Relaxed structures: ZnIn2O4

Biaxial strain was applied to ZnIn2O4 in the (001) plane. Positive strain is tensile. Indices refer to the conventional cell of the ordered crystal (Fd-3m). The atoms and the rest of the lattice relaxed, so that the only stress is the imposed one.

ZnIn2O4 (Fd-3m), -1% biaxial strain in the (001) plane, relaxed in PBE (VASP):
{"group": "I4_1/amd", "origin": 2, "cell": {"a": 6.338, "c": 9.152}, "sites": [["In", "8c", 0, 0, 0], ["O", "16h", 0, 0.01, 0.7579], ["Zn", "4b", 0, 0.25, 0.375]]}

ZnIn2O4 (Fd-3m), -0.5% biaxial strain in the (001) plane, relaxed in PBE (VASP):
{"group": "I4_1/amd", "origin": 2, "cell": {"a": 6.37, "c": 9.103}, "sites": [["In", "8c", 0, 0, 0], ["O", "16h", 0, 0.0112, 0.757], ["Zn", "4b", 0, 0.25, 0.375]]}

ZnIn2O4 (Fd-3m), +0.5% biaxial strain in the (001) plane, relaxed in PBE (VASP):
{"group": "I4_1/amd", "origin": 2, "cell": {"a": 6.434, "c": 9.005}, "sites": [["In", "8c", 0, 0, 0], ["O", "16h", 0, 0.0134, 0.7553], ["Zn", "4b", 0, 0.25, 0.375]]}

ZnIn2O4 (Fd-3m), +1% biaxial strain in the (001) plane, relaxed in PBE (VASP):
{"group": "I4_1/amd", "origin": 2, "cell": {"a": 6.466, "c": 8.956}, "sites": [["In", "8c", 0, 0, 0], ["O", "16h", 0, 0.0144, 0.7544], ["Zn", "4b", 0, 0.25, 0.375]]}

ZnIn2O4 (Fd-3m), +1% biaxial strain in the (001) plane, other dimensions held, relaxed in PBE (VASP):
{"group": "I4_1/amd", "origin": 2, "cell": {"a": 6.466, "c": 9.054}, "sites": [["In", "8c", 0, 0, 0], ["O", "16h", 0, 0.0139, 0.7557], ["Zn", "4b", 0, 0.25, 0.375]]}
